Relaxed structures: InSb

Films of InSb with (110) faces were cut to different thicknesses. Each has the bulk's composition, and bare surfaces. The in-plane lattice was held at the bulk's, and all atoms relaxed.

InSb (F-43m), relaxed in LDA (VASP):
{"group": "F-43m", "cell": {"a": 6.461}, "sites": [["In", "4a", 0, 0, 0], ["Sb", "4c", 0.25, 0.25, 0.25]]}

The (110) surface of InSb (F-43m), 6.9 Å film, relaxed in LDA (VASP):
6
Lattice="6.4608 0 0 0 4.5685 0 0 0 17.5694" pbc="T T F"
Sb 4.898 0 6.226
In 3.482 2.284 6.967
In 6.12 0 8.785
Sb 1.348 2.284 8.785
In 3.482 2.284 10.602
Sb 4.898 0 11.344

The (110) surface of InSb (F-43m), 9.1 Å film, relaxed in LDA (VASP):
8
Lattice="6.4608 0 0 0 4.5685 0 0 0 19.854" pbc="T T F"
Sb 4.882 0 6.187
In 3.558 2.284 7.088
In 6.273 0 8.63
Sb 1.439 2.284 8.881
Sb 4.67 0 10.973
In 3.042 2.284 11.225
In 0.328 0 12.766
Sb 1.651 2.284 13.667

The (110) surface of InSb (F-43m), 11.4 Å film, relaxed in LDA (VASP):
10
Lattice="6.4608 0 0 0 4.5685 0 0 0 22.1387" pbc="T T F"
Sb 4.948 0 6.226
In 3.594 2.284 7.054
In 6.28 0 8.707
Sb 1.448 2.284 8.803
Sb 4.738 0 11.069
In 3.102 2.284 11.069
Sb 1.448 2.284 13.336
In 6.28 0 13.431
In 3.594 2.284 15.085
Sb 4.948 0 15.913

The (110) surface of InSb (F-43m), 13.7 Å film, relaxed in LDA (VASP):
12
Lattice="6.4608 0 0 0 4.5685 0 0 0 24.4234" pbc="T T F"
Sb 4.946 0 6.204
In 3.609 2.284 7.072
In 6.319 0 8.659
Sb 1.479 2.284 8.85
Sb 4.749 0 11.003
In 3.126 2.284 11.137
In 6.356 0 13.286
Sb 1.518 2.284 13.421
Sb 4.71 0 15.573
In 3.088 2.284 15.764
In 0.379 0 17.351
Sb 1.716 2.284 18.22
